Relaxed structures: CoCl3

In CoCl3, one Co atom in 8 was replaced by Sn or Ir. All runs used one cell of 32 atoms, in which the atoms and the lattice relaxed.

Sn substituting for Co in CoCl3 (C2/m), 1 in 8, spin-polarized, relaxed in rVV10 (doubtful):
32
Lattice="-4.8 5.1307 5.6476 -4.8 -5.1307 5.6476 6.9869 5.1307 5.6391" pbc="T T T"
Cl -2.728 -0.11 4.19
Cl 0.222 1.902 4.254
Cl -3.054 3.446 4.312
Cl 3.055 3.309 4.359
Co -1.853 -1.867 5.645
Sn -1.853 1.668 5.645
Co 1.197 3.468 5.626
Cl -3.723 -1.902 6.873
Cl 2.163 1.851 6.907
Cl 5.026 3.309 6.924
Cl -4.053 5.144 6.947
Cl 2.077 5.145 6.889
Cl -3.928 1.902 7.036
Cl -0.652 3.446 6.978
Cl -0.979 -0.11 7.101
Cl -4.453 0.013 9.992
Cl 1.203 0.014 10.041
Cl -7.806 1.687 9.962
Cl -1.79 1.891 10
Cl 1.135 3.318 10.024
Cl -1.594 5.149 10.011
Cl 1.117 6.982 10.023
Cl -4.783 3.229 10.066
Co -3.654 1.697 11.304
Co 2.135 1.697 11.273
Co -0.76 3.456 11.289
Co -0.76 6.843 11.289
Co 2.083 8.599 11.304
Cl -5.501 1.687 12.624
Cl 0.27 1.891 12.578
Cl -2.655 3.318 12.554
Cl 0.075 5.149 12.567

Ir substituting for Co in CoCl3 (C2/m), 1 in 8, relaxed in r2SCAN+rVV10:
32
Lattice="-4.6949 4.9875 5.6501 -4.6949 -4.9875 5.6501 6.8233 4.9875 5.6305" pbc="T T T"
Cl -2.683 -0.084 4.354
Cl 0.126 1.779 4.356
Cl 2.949 3.219 4.373
Cl -2.895 3.286 4.367
Co -1.815 -1.717 5.645
Ir -1.815 1.659 5.645
Co 1.11 3.348 5.634
Co -4.708 -3.325 5.665
Cl -3.655 -1.798 6.92
Cl -0.948 -0.084 6.936
Cl -3.756 1.779 6.935
Cl 2.097 1.787 6.899
Cl 4.938 3.219 6.898
Cl -0.736 3.286 6.923
Cl -3.903 4.986 6.937
Cl 1.934 5.009 6.891
Cl -4.422 -0.002 10.004
Cl 1.259 0.022 10.03
Cl -1.77 1.795 10.014
Cl -4.67 3.19 10.021
Cl 1.107 3.22 10.04
Cl -1.569 4.992 10.016
Cl 1.095 6.775 10.022
Cl -7.552 1.734 10.051
Co -3.618 1.662 11.275
Co -0.751 3.335 11.286
Co -0.751 6.652 11.286
Co 2.083 8.335 11.287
Cl -5.469 1.734 12.539
Cl -2.61 3.22 12.531
Cl 0.267 1.795 12.557
Cl 0.066 4.992 12.555

Ir substituting for Co in CoCl3 (C2/m), 1 in 8, relaxed in rVV10:
32
Lattice="-4.7489 5.059 5.6042 -4.7489 -5.059 5.6042 6.934 5.059 5.6115" pbc="T T T"
Cl -2.71 -0.089 4.294
Cl 0.15 1.799 4.307
Cl -2.919 3.34 4.309
Cl 3.012 3.269 4.331
Co -1.828 -1.747 5.606
Ir -1.828 1.682 5.606
Co 1.143 3.398 5.602
Cl -3.7 -1.822 6.891
Cl -0.946 -0.089 6.918
Cl -3.807 1.799 6.905
Cl 2.137 1.81 6.886
Cl -0.738 3.34 6.903
Cl 5.015 3.269 6.888
Cl -3.95 5.058 6.911
Cl 1.979 5.083 6.877
Cl -4.456 -0.001 9.905
Cl 1.299 0.024 9.946
Cl -1.761 1.818 9.925
Cl -4.705 3.237 9.925
Cl -1.567 5.064 9.926
Cl 1.141 6.869 9.938
Cl -7.629 1.75 9.951
Cl 1.156 3.273 9.959
Co -3.641 1.686 11.196
Co 2.17 1.686 11.231
Co -0.736 3.385 11.214
Co -0.736 6.748 11.214
Co 2.134 8.457 11.221
Cl -5.525 1.75 12.47
Cl 0.29 1.818 12.503
Cl -2.627 3.273 12.469
Cl 0.096 5.064 12.502
